Relaxed structures: K2Au3

The outermost plane of Au on both faces of a (100) film of K2Au3 was replaced by Ni, Cu or Ag. The film has 15 atoms in its cell. They relaxed, at the in-plane lattice that an earlier step gave it.

A (100) film of K2Au3, about 7 Å thick, relaxed in PBEsol (Quantum ESPRESSO):
15
Lattice="9.9805 0 0 0 5.4435 0 0 0 17.8365" pbc="T T F"
K 3.033 0 6.183
K 6.948 0 6.183
Au 4.99 2.722 6.527
Au 0 1.402 6.626
Au 0 4.041 6.626
Au 0 0 8.918
Au 4.99 1.32 8.918
K 2.039 2.722 8.918
K 7.941 2.722 8.918
Au 4.99 4.123 8.918
Au 0 1.402 11.211
Au 0 4.041 11.211
Au 4.99 2.722 11.309
K 3.033 0 11.654
K 6.948 0 11.654

A (100) film of K2Au3, about 7 Å thick, with Ni for the outermost Au, spin-polarized, relaxed in PBEsol (Quantum ESPRESSO):
15
Lattice="9.9805 0 0 0 5.4435 0 0 0 18.4727" pbc="T T F"
K 2.824 0 6.709
K 7.156 0 6.709
Ni 4.99 2.722 7.241
Ni 0 1.575 7.33
Ni 0 3.869 7.33
Au 0 0 9.236
Au 4.99 1.296 9.236
K 2.132 2.722 9.236
K 7.848 2.722 9.236
Au 4.99 4.148 9.236
Ni 0 1.575 11.142
Ni 0 3.869 11.142
Ni 4.99 2.722 11.232
K 2.824 0 11.764
K 7.156 0 11.764

A (100) film of K2Au3, about 7 Å thick, with Cu for the outermost Au, relaxed in PBEsol (Quantum ESPRESSO):
15
Lattice="9.9805 0 0 0 5.4435 0 0 0 18.4727" pbc="T T F"
K 2.949 0 6.641
K 7.032 0 6.641
Cu 4.99 2.722 7.127
Cu 0 1.514 7.227
Cu 0 3.929 7.227
Au 0 0 9.236
Au 4.99 1.317 9.236
K 2.106 2.722 9.236
K 7.874 2.722 9.236
Au 4.99 4.126 9.236
Cu 0 1.514 11.245
Cu 0 3.929 11.245
Cu 4.99 2.722 11.346
K 2.949 0 11.832
K 7.032 0 11.832

A (100) film of K2Au3, about 7 Å thick, with Ag for the outermost Au, relaxed in PBEsol (Quantum ESPRESSO):
15
Lattice="9.9805 0 0 0 5.4435 0 0 0 18.4727" pbc="T T F"
K 3.029 0 6.512
K 6.952 0 6.512
Ag 0 1.395 6.909
Ag 4.99 2.722 6.877
Ag 0 4.048 6.909
Au 0 0 9.236
Au 4.99 1.323 9.236
K 2.054 2.722 9.236
K 7.927 2.722 9.236
Au 4.99 4.121 9.236
Ag 0 1.395 11.564
Ag 4.99 2.722 11.596
Ag 0 4.048 11.564
K 3.029 0 11.96
K 6.952 0 11.96
